Tetragonal SbPO5 from first principles

This crystal was modelled from NbPO5 (P4/n) by replacing Nb by Sb.

We optimised the atoms and lattice with plane-wave r2SCAN in our DFT code, keeping the symmetry. We then ran the hybrid HSE06 (VASP) on the result. For comparison we relaxed it with PBEsol (our DFT code).

Computing times, on virtual CPUs of a shared Intel Xeon server
Method | k-points | One run
r2SCAN (our DFT code) | 4×4×7 | 1.7 min on 1 CPU
PBEsol (our DFT code) | 4×4×7 | 95 s on 1 CPU
r2SCAN+D3(BJ)-ATM (our DFT code) | 4×4×7 | 3.2 min on 1 CPU
HSE06 (VASP) | 3×3×4 | not given
DD-r2SCANH (VASP) | 3×3×4 | not given
One run is the wall time to compute the 14-atom cell from scratch, at fixed geometry with those k-points, plus any analysis of its bands, orbitals and charges, which differs between methods. One run of DD-r2SCANH (VASP) leaves out the run for its permittivity.

A machine-learned potential finds that this structure, once disturbed, distorts and gains at least 9 meV per atom. Spin-orbit coupling is left out of the properties listed below, though the crystal holds Sb. The formation energy's elemental references include orthorhombic P.

{"space_group": "P4/nmm (No. 129, origin choice 1)", "abc_angstrom": [6.424, 6.424, 3.86], "angles": [90, 90, 90], "sites": [["O", "2c", 0, 0.5, 0.2916], ["O", "8i", 0.1933, 0, 0.2312], ["P", "2a", 0, 0, 0], ["Sb", "2c", 0.5, 0, 0.2085]]}

Sb has 6 O at 1.93 to 1.97 Å; P has 4 O at 1.53 Å.

At 0 K, r2SCAN finds it unstable, with imaginary vibration at the zone centre (down to 117i cm⁻¹).

Property | r2SCAN | HSE06 | PBEsol
Band gap (eV) | 2.51 | 3.53 | 1.57
Formation energy (eV/atom) | −1.880 | n/a | −1.753
Volume per atom (Å³) | 11.38 | n/a | 11.50
Mean static permittivity | 8.8 | n/a | 10.0
Bulk modulus (GPa) | n/a | n/a | 168
Harmonic-mean electron mass (m_e) | 0.345 | n/a | 0.313

In r2SCAN the gap is nearly direct; the valence edge is mainly O p; the conduction edge is mainly Sb s and O s. The hybrid DD-r2SCANH in the program VASP disagrees on the band gap, giving 5.23 eV.

A sample of this composition has been made, with a cell that fits C2/c (Piffard et al., 1986).